Relaxed structures: LaIr2CoAl4

One point defect at a time was put into LaIr2CoAl4: Al vacancy (13-fold site); Al vacancy (4-fold site). The perfect cell has 32 atoms. Its lattice was held, and the atoms relaxed.

LaIr2CoAl4 (R-3m), relaxed in r2SCAN (our DFT code):
{"group": "R-3m", "cell": {"a": 4.171, "c": 26.943}, "sites": [["Al", "6c", 0, 0, 0.1353], ["Al", "6c", 0, 0, 0.4114], ["Co", "3b", 0, 0, 0.5], ["Ir", "6c", 0, 0, 0.2299], ["La", "3a", 0, 0, 0]]}

LaIr2CoAl4 (R-3m), relaxed in PBEsol (our DFT code):
{"group": "R-3m", "cell": {"a": 4.162, "c": 26.581}, "sites": [["Al", "6c", 0, 0, 0.135], ["Al", "6c", 0, 0, 0.4099], ["Co", "3b", 0, 0, 0.5], ["Ir", "6c", 0, 0, 0.2306], ["La", "3a", 0, 0, 0]]}

LaIr2CoAl4 (R-3m), relaxed in BEEF-vdW (VASP):
{"group": "R-3m", "cell": {"a": 4.208, "c": 26.894}, "sites": [["Al", "6c", 0, 0, 0.1351], ["Al", "6c", 0, 0, 0.4101], ["Co", "3b", 0, 0, 0.5], ["Ir", "6c", 0, 0, 0.2307], ["La", "3a", 0, 0, 0]]}

LaIr2CoAl4 (R-3m), relaxed in r2SCAN+SOC (our DFT code):
{"group": "R-3m", "cell": {"a": 4.17, "c": 26.922}, "sites": [["Al", "6c", 0, 0, 0.1353], ["Al", "6c", 0, 0, 0.4113], ["Co", "3b", 0, 0, 0.5], ["Ir", "6c", 0, 0, 0.23], ["La", "3a", 0, 0, 0]]}

A neutral Al vacancy (13-fold site) in LaIr2CoAl4 (R-3m), 32-atom cell, relaxed in r2SCAN (our DFT code):
{"group": "R3m", "cell": {"a": 8.341, "c": 26.943}, "sites": [["Al", "3a", 0, 0, 0.1363], ["Al", "3a", 0, 0, 0.4114], ["Al", "3a", 0, 0, 0.5869], ["Al", "9b", 0.0012, 0.5006, 0.864], ["Al", "9b", 0.0016, 0.5008, 0.412], ["Al", "9b", 0.0062, 0.5031, 0.5871], ["Al", "9b", 0.1687, 0.3374, 0.4702], ["Co", "3a", 0, 0, 0.4987], ["Co", "9b", 0.1672, 0.3345, 0.8332], ["Ir", "3a", 0, 0, 0.2319], ["Ir", "3a", 0, 0, 0.7714], ["Ir", "9b", 0.0023, 0.5012, 0.2305], ["Ir", "9b", 0.167, 0.3339, 0.1026], ["La", "3a", 0, 0, 0.001], ["La", "9b", 0.1668, 0.3337, 0.3328]]}

A neutral Al vacancy (13-fold site) in LaIr2CoAl4 (R-3m), 32-atom cell, relaxed in PBEsol (our DFT code):
{"group": "R3m", "cell": {"a": 8.324, "c": 26.581}, "sites": [["Al", "3a", 0, 0, 0.4118], ["Al", "3a", 0, 0, 0.5903], ["Al", "3a", 0, 0, 0.8641], ["Al", "9b", 0.002, 0.501, 0.8638], ["Al", "9b", 0.1674, 0.3348, 0.4688], ["Al", "9b", 0.1685, 0.337, 0.9227], ["Al", "9b", 0.1701, 0.3402, 0.7448], ["Co", "3a", 0, 0, 0.5014], ["Co", "9b", 0.0007, 0.5003, 0.5001], ["Ir", "3a", 0, 0, 0.2263], ["Ir", "3a", 0, 0, 0.7673], ["Ir", "9b", 0.0002, 0.5001, 0.2316], ["Ir", "9b", 0.1674, 0.3348, 0.1025], ["La", "3a", 0, 0, 0.9984], ["La", "9b", 0.1668, 0.3336, 0.3341]]}

A neutral Al vacancy (13-fold site) in LaIr2CoAl4 (R-3m), 32-atom cell, relaxed in BEEF-vdW (VASP):
{"group": "R3m", "cell": {"a": 8.416, "c": 26.894}, "sites": [["Al", "3a", 0, 0, 0.0881], ["Al", "3a", 0, 0, 0.636], ["Al", "3a", 0, 0, 0.9099], ["Al", "9b", 0.0011, 0.5006, 0.3643], ["Al", "9b", 0.0023, 0.5011, 0.9107], ["Al", "9b", 0.0057, 0.5029, 0.0885], ["Al", "9b", 0.1683, 0.3367, 0.9698], ["Co", "3a", 0, 0, 0.9987], ["Co", "9b", 0.1672, 0.3343, 0.3332], ["Ir", "3a", 0, 0, 0.2714], ["Ir", "3a", 0, 0, 0.7327], ["Ir", "9b", 0.0018, 0.5009, 0.7313], ["Ir", "9b", 0.1669, 0.3338, 0.6017], ["La", "3a", 0, 0, 0.5013], ["La", "9b", 0.1668, 0.3336, 0.8327]]}

A neutral Al vacancy (13-fold site) in LaIr2CoAl4 (R-3m), 32-atom cell, relaxed in r2SCAN+SOC (our DFT code):
{"group": "R3m", "cell": {"a": 8.341, "c": 26.922}, "sites": [["Al", "3a", 0, 0, 0.0887], ["Al", "3a", 0, 0, 0.3637], ["Al", "3a", 0, 0, 0.9132], ["Al", "9b", 0.0044, 0.5022, 0.3631], ["Al", "9b", 0.1673, 0.3345, 0.9692], ["Al", "9b", 0.1673, 0.3346, 0.4214], ["Al", "9b", 0.1697, 0.3394, 0.2462], ["Co", "3a", 0, 0, 0.0013], ["Co", "9b", 0.001, 0.5005, 0.0001], ["Ir", "3a", 0, 0, 0.268], ["Ir", "3a", 0, 0, 0.7292], ["Ir", "9b", 0.0006, 0.5003, 0.7308], ["Ir", "9b", 0.1678, 0.3355, 0.6026], ["La", "3a", 0, 0, 0.4992], ["La", "9b", 0.1667, 0.3334, 0.8338]]}

A neutral Al vacancy (4-fold site) in LaIr2CoAl4 (R-3m), 32-atom cell, relaxed in r2SCAN (our DFT code):
{"group": "R3m", "cell": {"a": 8.341, "c": 26.943}, "sites": [["Al", "3a", 0, 0, 0.367], ["Al", "3a", 0, 0, 0.6353], ["Al", "3a", 0, 0, 0.9138], ["Al", "9b", 0.0001, 0.5, 0.088], ["Al", "9b", 0.0011, 0.5006, 0.6364], ["Al", "9b", 0.0038, 0.5019, 0.9109], ["Al", "9b", 0.1683, 0.3367, 0.6985], ["Co", "3a", 0, 0, 0.0037], ["Co", "9b", 0.1684, 0.3368, 0.3326], ["Ir", "3a", 0, 0, 0.2718], ["Ir", "3a", 0, 0, 0.73], ["Ir", "9b", 0.0005, 0.5003, 0.2695], ["Ir", "9b", 0.1667, 0.3333, 0.0644], ["La", "3a", 0, 0, 0.5009], ["La", "9b", 0.1726, 0.3453, 0.8288]]}

A neutral Al vacancy (4-fold site) in LaIr2CoAl4 (R-3m), 32-atom cell, relaxed in PBEsol (our DFT code):
{"group": "R3m", "cell": {"a": 8.324, "c": 26.581}, "sites": [["Al", "3a", 0, 0, 0.0885], ["Al", "3a", 0, 0, 0.3649], ["Al", "3a", 0, 0, 0.6323], ["Al", "9b", 0.0032, 0.5016, 0.6344], ["Al", "9b", 0.167, 0.3339, 0.2439], ["Al", "9b", 0.1673, 0.3347, 0.6973], ["Al", "9b", 0.1685, 0.337, 0.4237], ["Co", "3a", 0, 0, 0.9963], ["Co", "9b", 0.0032, 0.5016, 0.0007], ["Ir", "3a", 0, 0, 0.2692], ["Ir", "3a", 0, 0, 0.7288], ["Ir", "9b", 0.167, 0.3339, 0.0645], ["Ir", "9b", 0.1674, 0.3349, 0.6013], ["La", "3a", 0, 0, 0.499], ["La", "9b", 0.0137, 0.5069, 0.5045]]}

A neutral Al vacancy (4-fold site) in LaIr2CoAl4 (R-3m), 32-atom cell, relaxed in BEEF-vdW (VASP):
{"group": "R3m", "cell": {"a": 8.416, "c": 26.894}, "sites": [["Al", "3a", 0, 0, 0.1352], ["Al", "3a", 0, 0, 0.4117], ["Al", "3a", 0, 0, 0.8677], ["Al", "9b", 0.0008, 0.5004, 0.5893], ["Al", "9b", 0.0014, 0.5007, 0.1361], ["Al", "9b", 0.004, 0.502, 0.4097], ["Al", "9b", 0.168, 0.336, 0.1986], ["Co", "3a", 0, 0, 0.5036], ["Co", "9b", 0.1682, 0.3365, 0.8327], ["Ir", "3a", 0, 0, 0.231], ["Ir", "3a", 0, 0, 0.7713], ["Ir", "9b", 0.0006, 0.5003, 0.7685], ["Ir", "9b", 0.0016, 0.5008, 0.2322], ["La", "3a", 0, 0, 0.0011], ["La", "9b", 0.1722, 0.3444, 0.3291]]}

A neutral Al vacancy (4-fold site) in LaIr2CoAl4 (R-3m), 32-atom cell, relaxed in r2SCAN+SOC (our DFT code):
{"group": "R3m", "cell": {"a": 8.341, "c": 26.922}, "sites": [["Al", "3a", 0, 0, 0.0864], ["Al", "3a", 0, 0, 0.3647], ["Al", "3a", 0, 0, 0.6329], ["Al", "9b", 0.0033, 0.5017, 0.6348], ["Al", "9b", 0.1667, 0.3334, 0.2453], ["Al", "9b", 0.1672, 0.3345, 0.6969], ["Al", "9b", 0.1686, 0.3372, 0.4225], ["Co", "3a", 0, 0, 0.9964], ["Co", "9b", 0.0033, 0.5017, 0.0007], ["Ir", "3a", 0, 0, 0.27], ["Ir", "3a", 0, 0, 0.7283], ["Ir", "9b", 0.1668, 0.3337, 0.602], ["Ir", "9b", 0.1669, 0.3338, 0.064], ["La", "3a", 0, 0, 0.4991], ["La", "9b", 0.0119, 0.5059, 0.5046]]}
